Relaxed structures: Ti6Ir7Al16

In Ti6Ir7Al16, one Al atom in 16 (9-fold site) was replaced by Ge or Sn. All runs used one cell of 29 atoms, in which the atoms and the lattice relaxed.

Ti6Ir7Al16 (Fm-3m), relaxed in PBE (VASP):
{"group": "Fm-3m", "cell": {"a": 12.152}, "sites": [["Al", "32f", 0.1204, 0.1204, 0.3796], ["Al", "32f", 0.1578, 0.1578, 0.1578], ["Ir", "4b", 0, 0, 0.5], ["Ir", "24d", 0, 0.25, 0.25], ["Ti", "24e", 0, 0, 0.1776]]}

Ge substituting for Al (9-fold site) in Ti6Ir7Al16 (Fm-3m), 1 in 16, relaxed in PBE (VASP):
{"group": "R3m", "cell": {"a": 8.589, "c": 21.077}, "sites": [["Al", "3a", 0, 0, 0.1578], ["Al", "3a", 0, 0, 0.3794], ["Al", "3a", 0, 0, 0.6203], ["Al", "9b", 0.0136, 0.5068, 0.1253], ["Al", "9b", 0.0867, 0.5433, 0.3856], ["Al", "9b", 0.1727, 0.3454, 0.2066], ["Al", "9b", 0.2103, 0.4206, 0.9475], ["Ge", "3a", 0, 0, 0.8498], ["Ir", "3a", 0, 0, 0.5001], ["Ir", "9b", 0.0013, 0.5007, 0.4997], ["Ir", "9b", 0.1669, 0.3338, 0.3332], ["Ti", "9b", 0.0981, 0.5491, 0.7258], ["Ti", "9b", 0.212, 0.4239, 0.6073]]}

Sn substituting for Al (9-fold site) in Ti6Ir7Al16 (Fm-3m), 1 in 16, relaxed in PBE (VASP):
{"group": "R3m", "cell": {"a": 8.653, "c": 21.152}, "sites": [["Al", "3a", 0, 0, 0.3788], ["Al", "3a", 0, 0, 0.621], ["Al", "3a", 0, 0, 0.8425], ["Al", "9b", 0.0111, 0.5055, 0.1269], ["Al", "9b", 0.0854, 0.5427, 0.3858], ["Al", "9b", 0.1766, 0.3532, 0.209], ["Al", "9b", 0.2105, 0.4211, 0.9469], ["Ir", "3a", 0, 0, 0.4986], ["Ir", "9b", 0.0007, 0.5003, 0], ["Ir", "9b", 0.01, 0.505, 0.5016], ["Sn", "3a", 0, 0, 0.1514], ["Ti", "9b", 0.0801, 0.5401, 0.7241], ["Ti", "9b", 0.2174, 0.4347, 0.6084]]}

Sn substituting for Al (9-fold site) in Ti6Ir7Al16 (Fm-3m), 1 in 16, relaxed in r2SCAN (VASP):
{"group": "R3m", "cell": {"a": 8.599, "c": 21.017}, "sites": [["Al", "3a", 0, 0, 0.3787], ["Al", "3a", 0, 0, 0.6209], ["Al", "3a", 0, 0, 0.8423], ["Al", "9b", 0.0112, 0.5056, 0.1268], ["Al", "9b", 0.0866, 0.5433, 0.3859], ["Al", "9b", 0.1766, 0.3532, 0.2089], ["Al", "9b", 0.211, 0.4219, 0.9469], ["Ir", "3a", 0, 0, 0.4985], ["Ir", "9b", 0.0004, 0.5002, 0.9999], ["Ir", "9b", 0.0101, 0.505, 0.5015], ["Sn", "3a", 0, 0, 0.1524], ["Ti", "9b", 0.0815, 0.5408, 0.7241], ["Ti", "9b", 0.2171, 0.4343, 0.6083]]}
